Relaxed structures: In

Films of In were cut with (0001), (10-10), (11-20) or (10-11) faces. Each has the bulk's composition, and bare surfaces. The in-plane lattice was held at the bulk's, and all atoms relaxed.

In (R-3m), relaxed in PBE (GPAW):
{"group": "R-3m", "cell": {"a": 3.538, "c": 7.585}, "sites": [["In", "3b", 0, 0, 0.5]]}

The (0001) surface of In (R-3m), 9.8 Å film, relaxed in PBE (GPAW):
4
Lattice="3.5374 0 0 -1.7687 3.0634 0 0 0 20.3808" pbc="T T F"
In 1.769 1.021 6.3
In 0 0 8.925
In 0 2.042 11.455
In 1.769 1.021 14.081

The (10-10) surface of In (R-3m), 9.3 Å film, relaxed in PBE (GPAW):
9
Lattice="3.5374 0 0 0 7.5867 0 0 0 21.302" pbc="T T F"
In 1.769 6.051 6.667
In 0 1.058 7.654
In 1.769 3.6 8.572
In 0 6.204 9.649
In 1.769 1.264 10.651
In 0 3.911 11.653
In 1.769 6.516 12.73
In 0 1.471 13.648
In 1.769 4.065 14.635

The (11-20) surface of In (R-3m), 9.0 Å film, relaxed in PBE (GPAW):
5
Lattice="3.2498 0.0696 0 -0.7008 4.7527 0 0 0 20.1898" pbc="T T F"
In 1.625 0.035 6.802
In -0.35 2.376 8.403
In 1.625 0.035 10.095
In -0.35 2.376 11.787
In 1.625 0.035 13.388

The (10-11) surface of In (R-3m), 8.6 Å film, relaxed in PBE (GPAW):
3
Lattice="3.2498 -0.0556 0 -1.2745 2.99 0 0 0 18.737" pbc="T T F"
In 1.272 1.276 6.599
In 2.843 0.218 9.369
In -0.109 2.206 12.138
